Relaxed structures: In2GaBi3

Biaxial strain was applied to In2GaBi3 in the (100) plane. Positive strain is tensile. Indices refer to the conventional cell of the ordered crystal (C222). On the tetragonal axes of the simpler crystal in which Ga and In aren't told apart, (100) is of the type {110}. The atoms and the rest of the lattice relaxed, so that the only stress is the imposed one.

In2GaBi3 (C222), -1.6% biaxial strain in the (100) plane, relaxed in PBEsol (Quantum ESPRESSO):
{"group": "C222", "cell": {"a": 6.96, "b": 20.245, "c": 4.695}, "sites": [["Bi", "4k", 0.25, 0.25, 0.603], ["Bi", "8l", 0.2406, 0.0867, 0.4034], ["Ga", "4g", 0, 0.1679, 0], ["In", "2a", 0, 0, 0], ["In", "2b", 0, 0.5, 0], ["In", "4g", 0, 0.3326, 0]]}

In2GaBi3 (C222), -0.8% biaxial strain in the (100) plane, relaxed in PBEsol (Quantum ESPRESSO):
{"group": "C222", "cell": {"a": 6.898, "b": 20.409, "c": 4.733}, "sites": [["Bi", "4k", 0.25, 0.25, 0.6052], ["Bi", "8l", 0.2408, 0.0868, 0.4009], ["Ga", "4g", 0, 0.1679, 0], ["In", "2a", 0, 0, 0], ["In", "2b", 0, 0.5, 0], ["In", "4g", 0, 0.3326, 0]]}

In2GaBi3 (C222), +0.8% biaxial strain in the (100) plane, relaxed in PBEsol (Quantum ESPRESSO):
{"group": "C222", "cell": {"a": 6.805, "b": 20.739, "c": 4.81}, "sites": [["Bi", "4k", 0.25, 0.25, 0.6091], ["Bi", "8l", 0.2414, 0.087, 0.3957], ["Ga", "4g", 0, 0.168, 0], ["In", "2a", 0, 0, 0], ["In", "2b", 0, 0.5, 0], ["In", "4g", 0, 0.3324, 0]]}

In2GaBi3 (C222), +1.6% biaxial strain in the (100) plane, relaxed in PBEsol (Quantum ESPRESSO):
{"group": "C222", "cell": {"a": 6.764, "b": 20.903, "c": 4.848}, "sites": [["Bi", "4k", 0.25, 0.25, 0.6118], ["Bi", "8l", 0.2416, 0.0872, 0.3924], ["Ga", "4g", 0, 0.1681, 0], ["In", "2a", 0, 0, 0], ["In", "2b", 0, 0.5, 0], ["In", "4g", 0, 0.3324, 0]]}

In2GaBi3 (C222), +1.6% biaxial strain in the (100) plane, other dimensions held, relaxed in PBEsol (Quantum ESPRESSO):
{"group": "C222", "cell": {"a": 6.848, "b": 20.903, "c": 4.848}, "sites": [["Bi", "4k", 0.25, 0.25, 0.6133], ["Bi", "8l", 0.2406, 0.0873, 0.3913], ["Ga", "4g", 0, 0.1682, 0], ["In", "2a", 0, 0, 0], ["In", "2b", 0, 0.5, 0], ["In", "4g", 0, 0.3324, 0]]}
